Relaxed structures: InNbSe2Te2

The amount of I in InNbSe2Te2 was varied, by putting it in place of one Te atom in cells of 24 and 12 atoms. In each cell the atoms and the lattice relaxed.

InNbSe2Te2 (P2/m), relaxed in LDA (SIESTA):
{"group": "P2/m", "cell": {"a": 6.041, "b": 3.667, "c": 6.954, "beta": 92.74}, "sites": [["In", "1f", 0, 0.5, 0.5], ["Nb", "1a", 0, 0, 0], ["Se", "2m", 0.2422, 0, 0.7075], ["Te", "2n", 0.2988, 0.5, 0.1693]]}

I substituting for Te in InNbSe2Te2 (P2/m), 12.5% I, relaxed in PBE+D3(BJ) (VASP):
24
Lattice="-5.8933 0 6.6687 6.4535 0 7.1405 6.1734 7.5456 0.2359" pbc="T T T"
Te 4.411 5.659 0.992
Se 1.641 3.808 2.12
Se 7.648 7.41 2.364
In 0.189 1.88 3.383
In 5.711 5.659 3.474
Se -1.223 0.06 4.864
Se 4.951 3.713 5.1
Te 2.103 1.785 5.794
I 1.971 5.659 5.878
Te 8.24 5.659 5.959
Nb 0.306 3.388 7.017
Nb 6.529 3.909 7.191
Nb 6.529 7.41 7.191
Nb 6.479 0.385 7.253
Te -1.559 1.757 8.041
Te 4.614 2.016 8.276
Te 4.674 5.659 8.307
Se 1.755 3.909 9.033
Se 8.095 7.51 9.26
In 0.47 1.893 10.287
In 6.594 5.659 10.554
Se -0.853 0.043 11.752
Se 5.32 3.73 11.988
Te 2.383 1.988 12.698

I substituting for Te in InNbSe2Te2 (P2/m), 12.5% I, relaxed in LDA (SIESTA):
24
Lattice="-5.7973 0 6.649 6.3693 0 7.1379 6.0833 7.4854 0.2444" pbc="T T T"
Te 4.323 5.614 1.066
Se 1.597 3.797 2.091
Se 7.575 7.363 2.344
In 0.235 1.866 3.413
In 5.723 5.614 3.496
Se -1.212 0.058 4.86
Se 4.871 3.685 5.105
Te 2.095 1.793 5.786
I 1.951 5.614 5.84
Te 8.114 5.614 5.926
Nb 0.305 3.423 6.99
Nb 6.388 0.32 7.234
Nb 6.43 3.844 7.166
Nb 6.43 7.384 7.166
Te -1.507 1.77 8.058
Te 4.576 1.973 8.302
Te 4.607 5.614 8.282
Se 1.778 3.865 8.993
Se 7.966 7.431 9.229
In 0.521 1.876 10.306
In 6.431 5.614 10.527
Se -0.858 0.046 11.758
Se 5.225 3.697 12.002
Te 2.381 1.95 12.68

I substituting for Te in InNbSe2Te2 (P2/m), 25% I, relaxed in PBE+D3(BJ) (VASP) (doubtful):
12
Lattice="-6.1622 -3.7727 -0.2791 6.1622 -3.7727 0.2791 0.3284 3.7727 6.9631" pbc="T T T"
Nb 0.044 -7.431 0.075
Nb 0.044 -3.887 0.075
Te -1.777 -1.886 1.049
Te -1.811 -5.659 1.137
Se 1.585 -3.753 2.119
Se 1.585 -0.02 2.119
In 0.067 -5.659 3.341
In -0.014 -1.886 3.381
Se -1.135 -3.816 4.939
Se -1.135 0.043 4.939
Te 2.089 -1.886 5.808
I 2.099 1.886 5.833

I substituting for Te in InNbSe2Te2 (P2/m), 25% I, relaxed in LDA (SIESTA):
12
Lattice="-6.0995 -3.7016 -0.2816 6.0995 -3.7016 0.2816 0.3271 3.7016 6.9796" pbc="T T T"
Nb -0.05 -3.69 0.02
Nb 6.049 -3.713 0.302
Te -1.891 -5.552 1.003
Te -1.678 -1.851 1.271
Se 1.531 -3.736 2.057
Se 1.531 0.035 2.057
In 5.964 -1.851 3.504
In 0.493 -1.851 3.693
Se -1.145 -3.686 4.894
Se -1.145 -0.016 4.894
I 2.006 1.851 5.74
Te 2.17 -1.851 6.027
